Crystal record: TaV3Fe4P4 (Pm)

TaV3Fe4P4 was built from VFeP (Pnma) by replacing 25% of the V by Ta in an ordered pattern.

We optimised the atoms and lattice with plane-wave r2SCAN in VASP, keeping the symmetry. We then ran MS1 (VASP) on the result. For comparison we relaxed it with PBEsol (GPAW) and the machine-learned potential PET-OMat-S.

Computing times, on virtual CPUs of a shared Intel Xeon server
Method | k-points | One run
r2SCAN (VASP) | 6×10×5 | not given
r2SCAN (GPAW) | 6×10×5 | 7.3 min on 8 CPUs
PBEsol (GPAW) | 6×10×5 | 3.6 min on 8 CPUs
rSCAN (VASP) | 6×10×5 | not given
MS1 (VASP) | 6×10×5 | not given
PET-OMat-S | n/a | under 1 s on 1 CPU
One run is the wall time to compute the 12-atom cell from scratch, at fixed geometry with those k-points, plus any analysis of its bands, orbitals and charges, which differs between methods.

The properties listed below are for a state with no moment on Fe. The formation energy's elemental references include orthorhombic P. MS1 is a meta-GGA “made simple”, with one fitted parameter. The density of states is a broadened average over interpolated bands, and can be 20% or more from the value at the Fermi level itself.

The crystal is monoclinic (Pm). Its primitive cell in extended XYZ format, in Å:
12
Lattice="5.9277 0 0.0076 0 3.4912 0 0.0087 0 6.6951" pbc="T T T"
P 4.6 0.873 2.482
P 1.296 2.618 4.161
P 4.367 2.618 5.928
P 1.614 0.873 0.833
Ta 3.105 0.873 4.515
V 2.818 2.618 2.165
V 5.816 2.618 1.175
V 0.152 0.873 5.548
Fe 3.811 0.873 0.435
Fe 2.119 2.618 6.289
Fe 5.079 2.618 3.766
Fe 0.84 0.873 2.917

Method | Formation energy (eV/atom) | Volume per atom (Å³) | Bulk modulus (GPa) | Density of states within 0.4 eV of E_F (states/eV per atom)
r2SCAN | −0.707 | 11.55 | n/a | 0.59
PBEsol | −0.926 | 11.55 | n/a | 0.75
PET-OMat-S | −0.811 | 11.79 | 234 | n/a
MS1 | n/a | n/a | n/a | 0.51

It has no band gap in r2SCAN, and the states at the Fermi level are mainly V d and Fe d.

At 0 K, PET-OMat-S finds no imaginary vibration in a supercell of 24 atoms. Its r2SCAN energy of mixing from VFeP and TaFeP in the Pnma structure is +5 meV/atom.